Relaxed structures: GaAlN2

One point defect at a time was put into GaAlN2: Al vacancy; Ga vacancy. The perfect cell has 36 atoms. Its lattice was held, and the atoms relaxed.

A neutral Al vacancy in GaAlN2 (P3m1), 36-atom cell, spin-polarized, relaxed in LDA (VASP):
{"group": "R3m", "cell": {"a": 9.372, "c": 15.182}, "sites": [["Al", "3a", 0, 0, 0.3331], ["Al", "3a", 0, 0, 0.9988], ["Al", "18c", 0.0025, 0.3354, 0.6676], ["Ga", "9b", 0.2205, 0.4409, 0.4996], ["Ga", "9b", 0.2211, 0.1106, 0.5013], ["Ga", "9b", 0.2219, 0.111, 0.1681], ["N", "3a", 0, 0, 0.1239], ["N", "3a", 0, 0, 0.4577], ["N", "3a", 0, 0, 0.8059], ["N", "9b", 0.2093, 0.4186, 0.2912], ["N", "9b", 0.2221, 0.4442, 0.9623], ["N", "9b", 0.2221, 0.1111, 0.9622], ["N", "18c", 0.0001, 0.3326, 0.1242]]}

A neutral Ga vacancy in GaAlN2 (P3m1), 36-atom cell, spin-polarized, relaxed in LDA (VASP):
{"group": "R3m", "cell": {"a": 9.372, "c": 15.182}, "sites": [["Al", "9b", 0.1094, 0.5547, 0.5544], ["Al", "9b", 0.1106, 0.2211, 0.556], ["Al", "9b", 0.111, 0.2219, 0.2217], ["Ga", "3a", 0, 0, 0.0549], ["Ga", "3a", 0, 0, 0.3899], ["Ga", "18c", 0.0036, 0.3345, 0.3908], ["N", "3a", 0, 0, 0.1835], ["N", "3a", 0, 0, 0.5176], ["N", "3a", 0, 0, 0.8641], ["N", "9b", 0.0926, 0.5463, 0.3441], ["N", "9b", 0.1093, 0.5547, 0.6802], ["N", "9b", 0.1106, 0.2212, 0.3461], ["N", "18c", 0.0012, 0.3335, 0.1843]]}
